Relaxed structures: La3TiPd12

One point defect at a time was put into La3TiPd12: Pd vacancy (site 5 of 5); La vacancy (site 2 of 2). The perfect cell has 32 atoms. Its lattice was held, and the atoms relaxed.

La3TiPd12 (P4/mmm), relaxed in r2SCAN:
{"group": "P4/mmm", "cell": {"a": 4.133, "c": 16.453}, "sites": [["La", "1a", 0, 0, 0], ["La", "2g", 0, 0, 0.2583], ["Pd", "1c", 0.5, 0.5, 0], ["Pd", "1d", 0.5, 0.5, 0.5], ["Pd", "2h", 0.5, 0.5, 0.261], ["Pd", "4i", 0, 0.5, 0.1301], ["Pd", "4i", 0, 0.5, 0.3922], ["Ti", "1b", 0, 0, 0.5]]}

La3TiPd12 (P4/mmm), relaxed in PBEsol:
{"group": "P4/mmm", "cell": {"a": 4.088, "c": 16.284}, "sites": [["La", "1a", 0, 0, 0], ["La", "2g", 0, 0, 0.2575], ["Pd", "1c", 0.5, 0.5, 0], ["Pd", "1d", 0.5, 0.5, 0.5], ["Pd", "2h", 0.5, 0.5, 0.2604], ["Pd", "4i", 0, 0.5, 0.1297], ["Pd", "4i", 0, 0.5, 0.3909], ["Ti", "1b", 0, 0, 0.5]]}

A neutral Pd vacancy (site 5 of 5) in La3TiPd12 (P4/mmm), 32-atom cell, relaxed in r2SCAN:
31
Lattice="-4.1329 4.1329 0 -4.1329 -4.1329 0 4.1329 0 16.4534" pbc="T T T"
Pd -6.187 -2.066 0.02
Pd -2.078 -2.066 0.02
La -4.133 0.021 0.025
La -4.133 4.112 0.025
Pd -4.133 -2.066 2.174
Pd -6.199 0 2.194
Pd -2.066 0 2.194
Pd -4.133 2.066 2.188
Pd -1.988 -2.066 4.315
La -4.133 -0.085 4.335
La 0 0.085 4.335
Pd -2.144 2.066 4.315
Pd -6.199 0 6.437
Pd -2.066 0 6.437
Pd -4.133 2.066 6.568
Pd -2.295 -2.066 8.123
Pd -1.838 2.066 8.123
Ti -4.133 -0.142 8.219
Ti 0 0.142 8.219
Pd 0 -2.066 9.777
Pd -2.066 0 9.933
Pd 2.066 0 9.933
Pd 0 2.066 10.084
Pd -2.091 -2.066 12.14
Pd -2.042 2.066 12.14
La 0 -0.05 12.194
La -4.133 0.05 12.194
Pd 0 -2.066 14.326
Pd -2.066 0 14.313
Pd 2.066 0 14.313
Pd 0 2.066 14.302

A neutral Pd vacancy (site 5 of 5) in La3TiPd12 (P4/mmm), 32-atom cell, relaxed in PBEsol:
31
Lattice="-4.0876 4.0876 0 -4.0876 -4.0876 0 4.0876 0 16.284" pbc="T T T"
Pd -6.121 -2.044 0.018
Pd -2.054 -2.044 0.018
La -4.088 0.02 0.023
La -4.088 4.068 0.023
Pd -4.088 -2.044 2.141
Pd -6.131 0 2.164
Pd -2.044 0 2.164
Pd -4.088 2.044 2.158
Pd -1.961 -2.044 4.258
La -4.088 -0.094 4.28
La 0 0.094 4.28
Pd -2.127 2.044 4.258
Pd -6.131 0 6.352
Pd -2.044 0 6.352
Pd -4.088 2.044 6.463
Pd -2.242 -2.044 8.047
Pd -1.845 2.044 8.047
Ti -4.088 -0.116 8.134
Ti 0 0.116 8.134
Pd 0 -2.044 9.727
Pd -2.044 0 9.856
Pd 2.044 0 9.856
Pd 0 2.044 9.98
Pd -2.061 -2.044 12.02
Pd -2.027 2.044 12.02
La -4.088 0.041 12.082
La 0 -0.041 12.082
Pd 0 -2.044 14.181
Pd -2.044 0 14.169
Pd 2.044 0 14.169
Pd 0 2.044 14.159

A neutral La vacancy (site 2 of 2) in La3TiPd12 (P4/mmm), 32-atom cell, relaxed in r2SCAN:
{"group": "I4mm", "cell": {"a": 5.845, "c": 32.907}, "sites": [["La", "2a", 0, 0, 0.0024], ["La", "2a", 0, 0, 0.3699], ["La", "2a", 0, 0, 0.5058], ["La", "2a", 0, 0, 0.6285], ["La", "2a", 0, 0, 0.8708], ["Pd", "4b", 0, 0.5, 0.0019], ["Pd", "4b", 0, 0.5, 0.1308], ["Pd", "4b", 0, 0.5, 0.2475], ["Pd", "4b", 0, 0.5, 0.3694], ["Pd", "8c", 0.2393, 0.2393, 0.0688], ["Pd", "8c", 0.2434, 0.2434, 0.1934], ["Pd", "8c", 0.2487, 0.2487, 0.4361], ["Pd", "8c", 0.2495, 0.2495, 0.8023], ["Ti", "2a", 0, 0, 0.2485], ["Ti", "2a", 0, 0, 0.7441]]}

A neutral La vacancy (site 2 of 2) in La3TiPd12 (P4/mmm), 32-atom cell, relaxed in PBEsol:
{"group": "I4mm", "cell": {"a": 5.781, "c": 32.568}, "sites": [["La", "2a", 0, 0, 0.0021], ["La", "2a", 0, 0, 0.3704], ["La", "2a", 0, 0, 0.5053], ["La", "2a", 0, 0, 0.6284], ["La", "2a", 0, 0, 0.8713], ["Pd", "4b", 0, 0.5, 0.002], ["Pd", "4b", 0, 0.5, 0.1305], ["Pd", "4b", 0, 0.5, 0.2474], ["Pd", "4b", 0, 0.5, 0.3695], ["Pd", "8c", 0.2398, 0.2398, 0.0688], ["Pd", "8c", 0.2433, 0.2433, 0.1927], ["Pd", "8c", 0.2489, 0.2489, 0.4362], ["Pd", "8c", 0.2495, 0.2495, 0.8028], ["Ti", "2a", 0, 0, 0.2484], ["Ti", "2a", 0, 0, 0.7445]]}
